Relaxed structures: As2SeSBr2

In As2SeSBr2, every S atom was replaced by O or Te. Each began in the structure of As2SeSBr2, and the atoms and the lattice relaxed within its symmetry.

As2SeSBr2 (Pm), relaxed in rev-vdW-DF2 (VASP):
{"group": "Pm", "cell": {"a": 6.255, "b": 3.756, "c": 6.614, "beta": 91.24}, "sites": [["As", "1a", 0.5078, 0, 0.224], ["As", "1b", 0.5012, 0.5, 0.7778], ["Br", "1a", 0.7832, 0, 0.6024], ["Br", "1b", 0.2303, 0.5, 0.3981], ["S", "1b", 0.7232, 0.5, 0.0772], ["Se", "1a", 0.2544, 0, 0.9206]]}

As2SeSBr2 (Pm), relaxed in r2SCAN+rVV10 (VASP):
{"group": "Pm", "cell": {"a": 6.318, "b": 3.748, "c": 6.597, "beta": 90.81}, "sites": [["As", "1a", 0.5005, 0, 0.2216], ["As", "1b", 0.508, 0.5, 0.7795], ["Br", "1a", 0.7842, 0, 0.6087], ["Br", "1b", 0.2293, 0.5, 0.3935], ["S", "1b", 0.7149, 0.5, 0.0758], ["Se", "1a", 0.2631, 0, 0.9208]]}

As2SeOBr2 (Pm), unstable to distortion according to a learned potential, relaxed in rVV10 (our DFT code):
{"group": "Pm", "cell": {"a": 5.293, "b": 3.757, "c": 7.49, "beta": 95.3}, "sites": [["As", "1a", 0.479, 0, 0.1883], ["As", "1b", 0.5499, 0.5, 0.8336], ["Br", "1a", 0.3021, 0, 0.616], ["Br", "1b", 0.8192, 0.5, 0.3553], ["O", "1a", 0.6596, 0, 0.9887], ["Se", "1b", 0.1901, 0.5, 0.0181]]}

As2SeOBr2 (Pm), unstable to distortion according to a learned potential, relaxed in r2SCAN+D3(BJ) (our DFT code):
{"group": "Pm", "cell": {"a": 5.273, "b": 3.679, "c": 7.629, "beta": 96.67}, "sites": [["As", "1a", 0.4739, 0, 0.1842], ["As", "1b", 0.5494, 0.5, 0.8438], ["Br", "1a", 0.319, 0, 0.625], ["Br", "1b", 0.8132, 0.5, 0.3398], ["O", "1a", 0.6514, 0, 0.9968], ["Se", "1b", 0.1932, 0.5, 0.0105]]}

As2SeOBr2 (Pm), unstable to distortion according to a learned potential, relaxed in rev-vdW-DF2 (VASP):
{"group": "Pm", "cell": {"a": 5.261, "b": 3.695, "c": 7.494, "beta": 95.46}, "sites": [["As", "1a", 0.4735, 0, 0.189], ["As", "1b", 0.5546, 0.5, 0.8378], ["Br", "1a", 0.3078, 0, 0.6198], ["Br", "1b", 0.816, 0.5, 0.3476], ["O", "1a", 0.6579, 0, 0.9912], ["Se", "1b", 0.1902, 0.5, 0.0146]]}

As2SeOBr2 (Pm), unstable to distortion according to a learned potential, relaxed in r2SCAN+rVV10 (VASP):
{"group": "Pm", "cell": {"a": 5.253, "b": 3.675, "c": 7.602, "beta": 96.33}, "sites": [["As", "1a", 0.4723, 0, 0.1854], ["As", "1b", 0.5518, 0.5, 0.8428], ["Br", "1a", 0.3172, 0, 0.6244], ["Br", "1b", 0.8138, 0.5, 0.3407], ["O", "1a", 0.6524, 0, 0.9958], ["Se", "1b", 0.1925, 0.5, 0.0108]]}

As2TeSeBr2 (Pm), relaxed in rVV10 (our DFT code):
{"group": "Pm", "cell": {"a": 6.358, "b": 3.94, "c": 6.884, "beta": 90.71}, "sites": [["As", "1a", 0.4995, 0, 0.2285], ["As", "1b", 0.4891, 0.5, 0.768], ["Br", "1a", 0.7643, 0, 0.5923], ["Br", "1b", 0.2171, 0.5, 0.41], ["Se", "1a", 0.2618, 0, 0.9185], ["Te", "1b", 0.7683, 0.5, 0.0827]]}

As2TeSeBr2 (Pm), relaxed in r2SCAN+D3(BJ) (our DFT code):
{"group": "Pm", "cell": {"a": 6.479, "b": 3.862, "c": 6.718, "beta": 90.49}, "sites": [["As", "1a", 0.4947, 0, 0.2292], ["As", "1b", 0.4942, 0.5, 0.7686], ["Br", "1a", 0.7608, 0, 0.5951], ["Br", "1b", 0.2201, 0.5, 0.4045], ["Se", "1a", 0.2742, 0, 0.9187], ["Te", "1b", 0.756, 0.5, 0.0841]]}

As2TeSeBr2 (Pm), relaxed in rev-vdW-DF2 (VASP):
{"group": "Pm", "cell": {"a": 6.392, "b": 3.879, "c": 6.764, "beta": 90.57}, "sites": [["As", "1a", 0.499, 0, 0.2302], ["As", "1b", 0.4895, 0.5, 0.7675], ["Br", "1a", 0.7609, 0, 0.5916], ["Br", "1b", 0.2205, 0.5, 0.4092], ["Se", "1a", 0.2643, 0, 0.9188], ["Te", "1b", 0.7658, 0.5, 0.0826]]}

As2TeSeBr2 (Pm), relaxed in r2SCAN+rVV10 (VASP):
{"group": "Pm", "cell": {"a": 6.48, "b": 3.864, "c": 6.719, "beta": 90.45}, "sites": [["As", "1a", 0.495, 0, 0.2296], ["As", "1b", 0.4938, 0.5, 0.7682], ["Br", "1a", 0.7607, 0, 0.5943], ["Br", "1b", 0.2202, 0.5, 0.4053], ["Se", "1a", 0.2733, 0, 0.9186], ["Te", "1b", 0.757, 0.5, 0.0839]]}
